Relaxed structures: K2B2S7

In K2B2S7, one K atom in 8 was replaced by Sr or Ba. All runs used one cell of 44 atoms, in which the atoms and the lattice relaxed.

K2B2S7 (P-1), relaxed in HSE06:
{"group": "P-1", "cell": {"a": 6.949, "b": 8.294, "c": 10.572, "alpha": 86.33, "beta": 70.82, "gamma": 65.28}, "sites": [["B", "2i", 0.4598, 0.3803, 0.148], ["B", "2i", 0.4881, 0.1196, 0.352], ["K", "2i", 0.1543, 0.1802, 0.976], ["K", "2i", 0.1902, 0.6796, 0.4757], ["S", "2i", 0.2208, 0.8814, 0.7273], ["S", "2i", 0.239, 0.6165, 0.1563], ["S", "2i", 0.2983, 0.2498, 0.2499], ["S", "2i", 0.3182, 0.248, 0.5243], ["S", "2i", 0.3299, 0.618, 0.7726], ["S", "2i", 0.4089, 0.7482, 0.0243], ["S", "2i", 0.4874, 0.117, 0.6565]]}

K2B2S7 (P-1), relaxed in PBEsol:
{"group": "P-1", "cell": {"a": 6.801, "b": 8.112, "c": 10.445, "alpha": 76.76, "beta": 71.01, "gamma": 65.22}, "sites": [["B", "2i", 0.1576, 0.8834, 0.3504], ["B", "2i", 0.3915, 0.6166, 0.1496], ["K", "2i", 0.1277, 0.1819, 0.0223], ["K", "2i", 0.332, 0.318, 0.4777], ["S", "2i", 0.0593, 0.1135, 0.7307], ["S", "2i", 0.0966, 0.6134, 0.2307], ["S", "2i", 0.144, 0.1248, 0.3388], ["S", "2i", 0.1619, 0.7455, 0.5238], ["S", "2i", 0.3924, 0.6248, 0.8388], ["S", "2i", 0.4313, 0.7545, 0.9761], ["S", "2i", 0.4558, 0.75, 0.25]]}

Sr substituting for K in K2B2S7 (P-1), 1 in 8, spin-polarized, relaxed in HSE06:
44
Lattice="7.4828 -3.3274 -0.0592 1.1118 3.4552 9.9992 -7.6474 -10.3299 0.0214" pbc="T T T"
S 1.966 -4.71 0.132
K 1.279 -8.406 0.197
S -5.748 -8.338 0.248
K 1.381 -1.547 0.298
S 3.023 -5.928 1.445
B 4.779 -5.207 1.411
B -2.815 -8.761 1.462
S -4.584 -9.46 1.562
S 4.749 -3.439 2.181
S -2.753 -7.04 2.297
S -1.718 -10.007 2.435
S -1.597 -3.06 2.465
S 6.748 -3.383 2.729
S -0.73 -7.045 2.753
S 1.161 -9.435 3.349
B -0.635 -8.815 3.472
S 1.08 -2.482 3.56
B -0.723 -1.804 3.642
K -4.633 -8.437 4.747
S 2.248 -8.27 4.695
K 2.644 -5.057 4.661
S 2.34 -1.304 4.724
S -1.403 -9.063 5.199
K -1.908 -5.081 5.26
Sr 5.521 -2.135 5.326
S -1.665 -1.839 5.259
B 1.466 -8.435 6.433
S -0.346 -7.842 6.516
B 1.666 -1.268 6.521
S 0.036 -0.412 6.833
S -5.864 -6.828 7.308
S 1.672 -3.039 7.294
S 3.033 -0.186 7.333
S 2.498 -7.16 7.434
S -3.836 -6.736 7.73
S 3.707 -3.198 7.672
S 5.709 -0.857 8.3
S -2.093 -4.235 8.438
B 3.915 -1.448 8.435
B -3.843 -4.993 8.513
K -0.426 -8.661 9.686
S -0.927 -5.395 9.719
S 6.791 -1.909 9.745
K -0.326 -1.791 9.732

Sr substituting for K in K2B2S7 (P-1), 1 in 8, spin-polarized, relaxed in PBEsol:
44
Lattice="7.3338 -3.2587 0.0175 1.1889 3.3793 9.872 -7.4855 -10.094 -0.0591" pbc="T T T"
K 1.273 -8.198 0.175
S -5.671 -8.139 0.183
S 1.882 -4.629 0.162
K 1.379 -1.512 0.285
B -2.764 -8.558 1.436
B 4.689 -5.087 1.45
S -4.527 -9.252 1.549
S 2.947 -5.828 1.51
S 4.656 -3.326 2.242
S -2.694 -6.835 2.268
S -1.662 -9.818 2.397
S -1.506 -3.02 2.385
S -0.646 -6.848 2.667
S 6.687 -3.272 2.722
S 1.229 -9.236 3.266
B -0.558 -8.609 3.399
S 1.166 -2.43 3.455
B -0.631 -1.761 3.56
K -4.488 -8.217 4.656
S 2.301 -8.076 4.656
K 2.649 -4.912 4.659
S 2.394 -1.26 4.691
S -1.356 -8.86 5.107
K -1.803 -5.001 5.141
S -1.585 -1.82 5.16
Sr 5.461 -2.03 5.257
B 1.49 -8.251 6.374
S -0.312 -7.646 6.466
B 1.657 -1.25 6.463
S 0.03 -0.398 6.766
S -5.703 -6.71 7.181
S 1.668 -3.022 7.226
S 3.016 -0.155 7.283
S 2.534 -6.969 7.356
S -3.65 -6.625 7.554
S 3.727 -3.177 7.562
S 5.702 -0.817 8.192
B -3.655 -4.885 8.344
S -1.911 -4.126 8.263
B 3.926 -1.435 8.349
K -0.324 -8.492 9.566
S -0.768 -5.29 9.587
K -0.224 -1.764 9.625
S 6.794 -1.867 9.672

Sr substituting for K in K2B2S7 (P-1), 1 in 8, spin-polarized, relaxed in r2SCAN:
44
Lattice="7.4263 -3.2968 -0.0014 1.1791 3.4204 9.9646 -7.5695 -10.1887 -0.0517" pbc="T T T"
K 1.279 -8.291 0.166
S -5.71 -8.224 0.202
S 1.925 -4.691 0.163
K 1.391 -1.542 0.301
B -2.78 -8.638 1.44
B 4.755 -5.16 1.439
S -4.549 -9.339 1.546
S 3.004 -5.9 1.486
S 4.721 -3.385 2.228
S -2.706 -6.908 2.278
S -1.675 -9.894 2.414
S -1.542 -3.054 2.412
S -0.662 -6.92 2.694
S 6.745 -3.33 2.732
S 1.217 -9.329 3.311
B -0.574 -8.69 3.433
S 1.143 -2.462 3.515
B -0.667 -1.792 3.598
K -4.543 -8.301 4.705
S 2.311 -8.169 4.679
K 2.673 -4.976 4.685
S 2.384 -1.279 4.716
S -1.358 -8.92 5.161
K -1.837 -5.043 5.19
S -1.619 -1.833 5.205
Sr 5.52 -2.059 5.295
B 1.514 -8.32 6.419
S -0.295 -7.709 6.502
B 1.678 -1.249 6.513
S 0.049 -0.391 6.809
S -5.769 -6.746 7.25
S 1.692 -3.033 7.283
S 3.041 -0.159 7.346
S 2.557 -7.037 7.414
S -3.721 -6.662 7.642
S 3.747 -3.186 7.633
S 5.735 -0.817 8.284
B -3.722 -4.912 8.433
S -1.97 -4.15 8.357
B 3.948 -1.434 8.423
K -0.326 -8.55 9.649
S -0.811 -5.312 9.662
S 6.837 -1.869 9.734
K -0.241 -1.765 9.707

Ba substituting for K in K2B2S7 (P-1), 1 in 8, spin-polarized, relaxed in HSE06:
44
Lattice="7.5468 -3.3909 -0.089 1.0682 3.4907 10.0256 -7.6264 -10.3434 0.0189" pbc="T T T"
S 2.006 -4.737 0.095
K 1.337 -8.455 0.185
S -5.704 -8.335 0.253
K 1.378 -1.588 0.308
S 3.039 -5.953 1.429
B 4.818 -5.292 1.375
B -2.79 -8.791 1.478
S -4.567 -9.47 1.582
S 4.858 -3.509 2.115
S -2.716 -7.055 2.278
S -1.695 -10.016 2.486
S -1.651 -3.105 2.464
S 6.865 -3.526 2.626
S -0.689 -7.05 2.712
S 1.178 -9.464 3.37
B -0.602 -8.796 3.486
S 1.056 -2.562 3.566
B -0.735 -1.859 3.62
S 2.312 -8.314 4.692
K 2.694 -5.092 4.671
S 2.294 -1.343 4.707
K -4.645 -8.425 4.774
S -1.37 -8.966 5.221
Ba 5.576 -2.047 5.212
S -1.668 -1.848 5.239
K -1.891 -5.075 5.256
B 1.53 -8.44 6.434
S -0.257 -7.774 6.517
B 1.658 -1.305 6.523
S 0.032 -0.452 6.847
S -5.914 -6.775 7.339
S 1.682 -3.07 7.309
S 3.045 -0.217 7.302
S 2.594 -7.192 7.432
S 3.716 -3.225 7.69
S -3.884 -6.732 7.766
S 5.721 -0.878 8.321
B 3.922 -1.464 8.428
B -3.843 -4.988 8.546
S -2.075 -4.275 8.463
K -0.376 -8.681 9.671
S 6.775 -1.985 9.736
K -0.329 -1.798 9.73
S -0.936 -5.435 9.768

Ba substituting for K in K2B2S7 (P-1), 1 in 8, spin-polarized, relaxed in PBEsol:
44
Lattice="7.3948 -3.3322 -0.0021 1.1475 3.4016 9.8974 -7.4464 -10.1034 -0.0526" pbc="T T T"
S 1.926 -4.657 0.129
K 1.331 -8.262 0.18
S -5.612 -8.136 0.194
K 1.377 -1.549 0.278
B 4.726 -5.182 1.429
B -2.721 -8.584 1.456
S 2.96 -5.862 1.498
S -4.492 -9.263 1.571
S 4.759 -3.408 2.193
S -2.645 -6.851 2.263
S -1.62 -9.822 2.447
S -1.565 -3.068 2.392
S -0.593 -6.851 2.645
S 6.795 -3.427 2.637
S 1.254 -9.275 3.306
B -0.514 -8.593 3.427
S 1.138 -2.515 3.462
B -0.646 -1.819 3.544
K -4.493 -8.225 4.683
S 2.378 -8.13 4.667
K 2.697 -4.956 4.671
S 2.352 -1.316 4.677
S -1.315 -8.766 5.142
K -1.773 -5.011 5.149
Ba 5.53 -1.981 5.179
S -1.588 -1.836 5.151
B 1.567 -8.27 6.388
S -0.208 -7.59 6.483
B 1.659 -1.302 6.471
S 0.037 -0.453 6.789
S -5.732 -6.665 7.208
S 1.685 -3.067 7.249
S 3.044 -0.204 7.253
S 2.639 -7.016 7.374
S -3.678 -6.623 7.586
S 3.743 -3.225 7.589
S 5.727 -0.859 8.226
S -1.879 -4.17 8.292
B 3.943 -1.469 8.348
B -3.639 -4.885 8.38
K -0.255 -8.521 9.573
S -0.76 -5.331 9.638
K -0.215 -1.785 9.64
S 6.785 -1.968 9.681

Ba substituting for K in K2B2S7 (P-1), 1 in 8, spin-polarized, relaxed in r2SCAN:
44
Lattice="7.4944 -3.3688 -0.0243 1.1359 3.4447 9.9918 -7.5383 -10.1963 -0.0458" pbc="T T T"
S 1.972 -4.716 0.136
K 1.339 -8.35 0.169
S -5.657 -8.219 0.212
K 1.381 -1.575 0.285
B 4.799 -5.253 1.415
B -2.743 -8.663 1.456
S 3.023 -5.93 1.478
S -4.52 -9.349 1.564
S 4.835 -3.467 2.178
S -2.662 -6.922 2.268
S -1.597 -3.102 2.415
S -1.64 -9.898 2.461
S 6.864 -3.485 2.645
S -0.615 -6.922 2.667
S 1.238 -9.364 3.35
B -0.535 -8.67 3.457
S 1.121 -2.548 3.519
B -0.676 -1.853 3.581
K -4.555 -8.306 4.731
S 2.381 -8.217 4.685
K 2.731 -5.012 4.698
S 2.346 -1.337 4.702
S -1.322 -8.819 5.194
K -1.819 -5.053 5.195
Ba 5.595 -1.997 5.216
S -1.614 -1.856 5.194
B 1.588 -8.333 6.429
S -0.196 -7.648 6.516
B 1.683 -1.304 6.521
S 0.062 -0.448 6.835
S -5.807 -6.697 7.277
S 1.714 -3.081 7.306
S 3.067 -0.207 7.319
S 2.659 -7.079 7.427
S -3.758 -6.655 7.675
S 3.766 -3.231 7.67
S 5.755 -0.85 8.321
S -1.948 -4.188 8.385
B 3.963 -1.464 8.428
B -3.717 -4.908 8.47
K -0.259 -8.576 9.657
S -0.812 -5.349 9.71
S 6.827 -1.966 9.74
K -0.233 -1.782 9.72
